Relaxed structures: Nb4WMo3

In Nb4WMo3, one Mo atom in 12 (site 1 of 2) was replaced by Cr, Mn or Ta. All runs used one cell of 32 atoms, in which the atoms and the lattice relaxed.

Nb4WMo3 (P4/mmm), relaxed in r2SCAN+rVV10:
{"group": "P4/mmm", "cell": {"a": 3.213, "c": 12.855}, "sites": [["Mo", "1d", 0.5, 0.5, 0.5], ["Mo", "2h", 0.5, 0.5, 0.2502], ["Nb", "2g", 0, 0, 0.1258], ["Nb", "2g", 0, 0, 0.3753], ["W", "1c", 0.5, 0.5, 0]]}

Nb4WMo3 (P4/mmm), relaxed in HSE06:
{"group": "P4/mmm", "cell": {"a": 3.206, "c": 12.835}, "sites": [["Mo", "1d", 0.5, 0.5, 0.5], ["Mo", "2h", 0.5, 0.5, 0.2503], ["Nb", "2g", 0, 0, 0.1263], ["Nb", "2g", 0, 0, 0.3754], ["W", "1c", 0.5, 0.5, 0]]}

Cr substituting for Mo (site 1 of 2) in Nb4WMo3 (P4/mmm), 1 in 12, relaxed in r2SCAN:
{"group": "I4/mmm", "cell": {"a": 6.428, "c": 25.716}, "sites": [["Cr", "2b", 0, 0, 0.5], ["Mo", "2a", 0, 0, 0], ["Mo", "4c", 0, 0.5, 0], ["Mo", "4e", 0, 0, 0.1246], ["Mo", "4e", 0, 0, 0.3759], ["Mo", "8g", 0, 0.5, 0.1246], ["Nb", "16m", 0.2482, 0.2482, 0.4383], ["Nb", "16m", 0.2499, 0.2499, 0.1868], ["W", "4d", 0, 0.5, 0.25], ["W", "4e", 0, 0, 0.2501]]}

Cr substituting for Mo (site 1 of 2) in Nb4WMo3 (P4/mmm), 1 in 12, relaxed in PBEsol:
{"group": "I4/mmm", "cell": {"a": 6.381, "c": 25.519}, "sites": [["Cr", "2b", 0, 0, 0.5], ["Mo", "2a", 0, 0, 0], ["Mo", "4c", 0, 0.5, 0], ["Mo", "4e", 0, 0, 0.1245], ["Mo", "4e", 0, 0, 0.376], ["Mo", "8g", 0, 0.5, 0.1246], ["Nb", "16m", 0.2483, 0.2483, 0.4383], ["Nb", "16m", 0.25, 0.25, 0.1868], ["W", "4d", 0, 0.5, 0.25], ["W", "4e", 0, 0, 0.2501]]}

Cr substituting for Mo (site 1 of 2) in Nb4WMo3 (P4/mmm), 1 in 12, relaxed in r2SCAN+rVV10:
{"group": "I4/mmm", "cell": {"a": 6.411, "c": 25.652}, "sites": [["Cr", "2b", 0, 0, 0.5], ["Mo", "2a", 0, 0, 0], ["Mo", "4c", 0, 0.5, 0], ["Mo", "4e", 0, 0, 0.1246], ["Mo", "4e", 0, 0, 0.3759], ["Mo", "8g", 0, 0.5, 0.1246], ["Nb", "16m", 0.2482, 0.2482, 0.4383], ["Nb", "16m", 0.2499, 0.2499, 0.1868], ["W", "4d", 0, 0.5, 0.25], ["W", "4e", 0, 0, 0.2501]]}

Cr substituting for Mo (site 1 of 2) in Nb4WMo3 (P4/mmm), 1 in 12, relaxed in HSE06:
{"group": "I4/mmm", "cell": {"a": 6.398, "c": 25.612}, "sites": [["Cr", "2b", 0, 0, 0.5], ["Mo", "2a", 0, 0, 0], ["Mo", "4c", 0, 0.5, 0], ["Mo", "4e", 0, 0, 0.1247], ["Mo", "4e", 0, 0, 0.3757], ["Mo", "8g", 0, 0.5, 0.1246], ["Nb", "16m", 0.2478, 0.2478, 0.4385], ["Nb", "16m", 0.2498, 0.2498, 0.1866], ["W", "4d", 0, 0.5, 0.25], ["W", "4e", 0, 0, 0.2501]]}

Mn substituting for Mo (site 1 of 2) in Nb4WMo3 (P4/mmm), 1 in 12, relaxed in r2SCAN:
{"group": "I4/mmm", "cell": {"a": 6.425, "c": 25.703}, "sites": [["Mn", "2b", 0, 0, 0.5], ["Mo", "2a", 0, 0, 0], ["Mo", "4c", 0, 0.5, 0], ["Mo", "4e", 0, 0, 0.1247], ["Mo", "4e", 0, 0, 0.376], ["Mo", "8g", 0, 0.5, 0.1244], ["Nb", "16m", 0.2478, 0.2478, 0.4386], ["Nb", "16m", 0.2499, 0.2499, 0.1867], ["W", "4d", 0, 0.5, 0.25], ["W", "4e", 0, 0, 0.2502]]}

Mn substituting for Mo (site 1 of 2) in Nb4WMo3 (P4/mmm), 1 in 12, relaxed in PBEsol:
{"group": "I4/mmm", "cell": {"a": 6.378, "c": 25.511}, "sites": [["Mn", "2b", 0, 0, 0.5], ["Mo", "2a", 0, 0, 0], ["Mo", "4c", 0, 0.5, 0], ["Mo", "4e", 0, 0, 0.1246], ["Mo", "4e", 0, 0, 0.3761], ["Mo", "8g", 0, 0.5, 0.1244], ["Nb", "16m", 0.2479, 0.2479, 0.4385], ["Nb", "16m", 0.2499, 0.2499, 0.1867], ["W", "4d", 0, 0.5, 0.25], ["W", "4e", 0, 0, 0.2502]]}

Mn substituting for Mo (site 1 of 2) in Nb4WMo3 (P4/mmm), 1 in 12, relaxed in r2SCAN+rVV10:
{"group": "I4/mmm", "cell": {"a": 6.409, "c": 25.637}, "sites": [["Mn", "2b", 0, 0, 0.5], ["Mo", "2a", 0, 0, 0], ["Mo", "4c", 0, 0.5, 0], ["Mo", "4e", 0, 0, 0.1247], ["Mo", "4e", 0, 0, 0.376], ["Mo", "8g", 0, 0.5, 0.1244], ["Nb", "16m", 0.2477, 0.2477, 0.4386], ["Nb", "16m", 0.2499, 0.2499, 0.1867], ["W", "4d", 0, 0.5, 0.25], ["W", "4e", 0, 0, 0.2502]]}

Mn substituting for Mo (site 1 of 2) in Nb4WMo3 (P4/mmm), 1 in 12, relaxed in HSE06:
{"group": "I4/mmm", "cell": {"a": 6.397, "c": 25.607}, "sites": [["Mn", "2b", 0, 0, 0.5], ["Mo", "2a", 0, 0, 0], ["Mo", "4c", 0, 0.5, 0], ["Mo", "4e", 0, 0, 0.125], ["Mo", "4e", 0, 0, 0.3759], ["Mo", "8g", 0, 0.5, 0.1243], ["Nb", "16m", 0.2474, 0.2474, 0.4387], ["Nb", "16m", 0.2498, 0.2498, 0.1864], ["W", "4d", 0, 0.5, 0.25], ["W", "4e", 0, 0, 0.2503]]}

Ta substituting for Mo (site 1 of 2) in Nb4WMo3 (P4/mmm), 1 in 12, relaxed in r2SCAN:
{"group": "I4/mmm", "cell": {"a": 6.45, "c": 25.818}, "sites": [["Mo", "2a", 0, 0, 0], ["Mo", "4c", 0, 0.5, 0], ["Mo", "4e", 0, 0, 0.125], ["Mo", "4e", 0, 0, 0.3754], ["Mo", "8g", 0, 0.5, 0.1254], ["Nb", "16m", 0.2477, 0.2477, 0.0631], ["Nb", "16m", 0.2497, 0.2497, 0.3127], ["Ta", "2b", 0, 0, 0.5], ["W", "4d", 0, 0.5, 0.25], ["W", "4e", 0, 0, 0.2501]]}

Ta substituting for Mo (site 1 of 2) in Nb4WMo3 (P4/mmm), 1 in 12, relaxed in PBEsol:
{"group": "I4/mmm", "cell": {"a": 6.404, "c": 25.619}, "sites": [["Mo", "2a", 0, 0, 0], ["Mo", "4c", 0, 0.5, 0], ["Mo", "4e", 0, 0, 0.125], ["Mo", "4e", 0, 0, 0.3753], ["Mo", "8g", 0, 0.5, 0.1253], ["Nb", "16m", 0.2479, 0.2479, 0.0631], ["Nb", "16m", 0.2497, 0.2497, 0.3127], ["Ta", "2b", 0, 0, 0.5], ["W", "4d", 0, 0.5, 0.25], ["W", "4e", 0, 0, 0.25]]}

Ta substituting for Mo (site 1 of 2) in Nb4WMo3 (P4/mmm), 1 in 12, relaxed in r2SCAN+rVV10:
{"group": "I4/mmm", "cell": {"a": 6.434, "c": 25.753}, "sites": [["Mo", "2a", 0, 0, 0], ["Mo", "4c", 0, 0.5, 0], ["Mo", "4e", 0, 0, 0.125], ["Mo", "4e", 0, 0, 0.3754], ["Mo", "8g", 0, 0.5, 0.1254], ["Nb", "16m", 0.2478, 0.2478, 0.0631], ["Nb", "16m", 0.2497, 0.2497, 0.3127], ["Ta", "2b", 0, 0, 0.5], ["W", "4d", 0, 0.5, 0.25], ["W", "4e", 0, 0, 0.2501]]}

Ta substituting for Mo (site 1 of 2) in Nb4WMo3 (P4/mmm), 1 in 12, relaxed in HSE06:
{"group": "I4/mmm", "cell": {"a": 6.422, "c": 25.715}, "sites": [["Mo", "2a", 0, 0, 0], ["Mo", "4c", 0, 0.5, 0], ["Mo", "4e", 0, 0, 0.1249], ["Mo", "4e", 0, 0, 0.3757], ["Mo", "8g", 0, 0.5, 0.1254], ["Nb", "16m", 0.2473, 0.2473, 0.0632], ["Nb", "16m", 0.2496, 0.2496, 0.3129], ["Ta", "2b", 0, 0, 0.5], ["W", "4d", 0, 0.5, 0.25], ["W", "4e", 0, 0, 0.2502]]}
